Relaxed structures: MgLaPt2Al2

In MgLaPt2Al2, every Mg atom was replaced by Li or Ag. Each began in the structure of MgLaPt2Al2, and the atoms and the lattice relaxed within its symmetry.

MgLaPt2Al2 (P-3m1), relaxed in PBEsol (Quantum ESPRESSO):
{"group": "P-3m1", "cell": {"a": 4.388, "c": 6.94}, "sites": [["Al", "2d", "1/3", "2/3", 0.6788], ["La", "1a", 0, 0, 0], ["Mg", "1b", 0, 0, 0.5], ["Pt", "2d", "1/3", "2/3", 0.2946]]}

MgLaPt2Al2 (P-3m1), relaxed in SCAN+rVV10 (VASP):
{"group": "P-3m1", "cell": {"a": 4.334, "c": 7.112}, "sites": [["Al", "2d", "1/3", "2/3", 0.6682], ["La", "1a", 0, 0, 0], ["Mg", "1b", 0, 0, 0.5], ["Pt", "2d", "1/3", "2/3", 0.2973]]}

MgLaPt2Al2 (P-3m1), relaxed in HSE06 (our DFT code):
{"group": "P-3m1", "cell": {"a": 4.408, "c": 7.021}, "sites": [["Al", "2d", "1/3", "2/3", 0.6752], ["La", "1a", 0, 0, 0], ["Mg", "1b", 0, 0, 0.5], ["Pt", "2d", "1/3", "2/3", 0.2961]]}

LiLaPt2Al2 (P-3m1), relaxed in PBEsol (Quantum ESPRESSO):
{"group": "P-3m1", "cell": {"a": 4.325, "c": 6.836}, "sites": [["Al", "2d", "1/3", "2/3", 0.6566], ["La", "1a", 0, 0, 0], ["Li", "1b", 0, 0, 0.5], ["Pt", "2d", "1/3", "2/3", 0.2843]]}

LiLaPt2Al2 (P-3m1), relaxed in SCAN+rVV10 (VASP):
{"group": "P-3m1", "cell": {"a": 4.272, "c": 6.974}, "sites": [["Al", "2d", "1/3", "2/3", 0.6482], ["La", "1a", 0, 0, 0], ["Li", "1b", 0, 0, 0.5], ["Pt", "2d", "1/3", "2/3", 0.2864]]}

LiLaPt2Al2 (P-3m1), relaxed in HSE06 (our DFT code):
{"group": "P-3m1", "cell": {"a": 4.354, "c": 6.907}, "sites": [["Al", "2d", "1/3", "2/3", 0.6573], ["La", "1a", 0, 0, 0], ["Li", "1b", 0, 0, 0.5], ["Pt", "2d", "1/3", "2/3", 0.2898]]}

AgLaPt2Al2 (P-3m1), relaxed in PBEsol (Quantum ESPRESSO):
{"group": "P-3m1", "cell": {"a": 4.346, "c": 6.91}, "sites": [["Ag", "1b", 0, 0, 0.5], ["Al", "2d", "1/3", "2/3", 0.6627], ["La", "1a", 0, 0, 0], ["Pt", "2d", "1/3", "2/3", 0.2827]]}

AgLaPt2Al2 (P-3m1), relaxed in SCAN+rVV10 (VASP):
{"group": "P-3m1", "cell": {"a": 4.309, "c": 7.023}, "sites": [["Ag", "1b", 0, 0, 0.5], ["Al", "2d", "1/3", "2/3", 0.6542], ["La", "1a", 0, 0, 0], ["Pt", "2d", "1/3", "2/3", 0.2835]]}

AgLaPt2Al2 (P-3m1), relaxed in HSE06 (our DFT code):
{"group": "P-3m1", "cell": {"a": 4.351, "c": 7.092}, "sites": [["Ag", "1b", 0, 0, 0.5], ["Al", "2d", "1/3", "2/3", 0.6615], ["La", "1a", 0, 0, 0], ["Pt", "2d", "1/3", "2/3", 0.2874]]}

AgLaPt2Al2 (P-3m1), held on the lattice of MgLaPt2Al2, relaxed in r2SCAN (our DFT code):
{"group": "P-3m1", "cell": {"a": 4.378, "c": 7.164}, "sites": [["Ag", "1b", 0, 0, 0.5], ["Al", "2d", "1/3", "2/3", 0.6573], ["La", "1a", 0, 0, 0], ["Pt", "2d", "1/3", "2/3", 0.2869]]}

AgLaPt2Al2 (P-3m1), held on the lattice of MgLaPt2Al2, relaxed in PBEsol (Quantum ESPRESSO):
{"group": "P-3m1", "cell": {"a": 4.388, "c": 6.94}, "sites": [["Ag", "1b", 0, 0, 0.5], ["Al", "2d", "1/3", "2/3", 0.6621], ["La", "1a", 0, 0, 0], ["Pt", "2d", "1/3", "2/3", 0.2843]]}

AgLaPt2Al2 (P-3m1), held on the lattice of MgLaPt2Al2, relaxed in SCAN+rVV10 (VASP):
{"group": "P-3m1", "cell": {"a": 4.335, "c": 7.11}, "sites": [["Ag", "1b", 0, 0, 0.5], ["Al", "2d", "1/3", "2/3", 0.653], ["La", "1a", 0, 0, 0], ["Pt", "2d", "1/3", "2/3", 0.2852]]}

AgLaPt2Al2 (P-3m1), held on the lattice of MgLaPt2Al2, relaxed in HSE06 (our DFT code):
{"group": "P-3m1", "cell": {"a": 4.408, "c": 7.02}, "sites": [["Ag", "1b", 0, 0, 0.5], ["Al", "2d", "1/3", "2/3", 0.6619], ["La", "1a", 0, 0, 0], ["Pt", "2d", "1/3", "2/3", 0.2885]]}
